Orthorhombic MgAs2O5 from first principles

This crystal was modelled from MgBi2O5 (Cmcm) by replacing Bi by As.

How was it computed?
VASP relaxed the cell in PBEsol, with PBE PAW potentials (O, Mg, As), a 520 eV cutoff, Gaussian smearing of 0.1 eV. A copy was also relaxed with the machine-learned potential MACE-MPA-0.

Computing times, on virtual CPUs of a shared server
Method | k-points | One run
PBEsol (VASP) | 9×9×3 | 2.5 min on 4 CPUs
SCAN (VASP) | 9×9×3 | 6 min on 6 CPUs
MACE-MPA-0 | n/a | under 1 s on 1 CPU
One run is the wall time to compute the 16-atom cell from scratch, at fixed geometry with those k-points, plus any analysis of its bands, orbitals and charges, which differs between methods.

A machine-learned potential finds that this structure, once disturbed, distorts and gains at least 114 meV per atom. The density of states is a broadened average over interpolated bands, and can be 20% or more from the value at the Fermi level itself. The orbitals' densities at the program's own Fermi level add up to more than the PBEsol density of states. Two such values in three are over 10% too low, and some by half.

What does the calculation predict?
Formation energy (eV/atom): PBEsol gives −1.533, MACE-MPA-0 gives −1.579
Volume per atom (Å³): PBEsol gives 11.84, MACE-MPA-0 gives 12.26
Density of states within 0.4 eV of E_F (states/eV per atom): PBEsol gives 0.18

It has no band gap in PBEsol, and the states at the Fermi level are mainly O p and As s.

What is known of its stability?
At 0 K, local-orbital PW91 in the program SIESTA finds it unstable, with imaginary vibration at the zone centre (down to 45i cm⁻¹).

Where are the atoms?
The crystal is orthorhombic (Cmcm). Its primitive cell in extended XYZ format, in Å:
16
Lattice="1.8922 -4.8467 0 1.8922 4.8467 0 0 0 10.3302" pbc="T T T"
O 1.892 2.829 2.583
O 1.892 -2.829 7.748
O 1.892 -1.639 0.765
O 1.892 1.639 9.566
O 1.892 1.639 5.93
O 1.892 -1.639 4.401
O 1.892 4.319 6.286
O 1.892 -4.319 4.044
O 1.892 4.319 9.209
O 1.892 -4.319 1.121
Mg 1.892 2.886 7.748
Mg 1.892 -2.886 2.583
As 1.892 -3.609 5.897
As 1.892 3.609 4.433
As 1.892 3.609 0.732
As 1.892 -3.609 9.598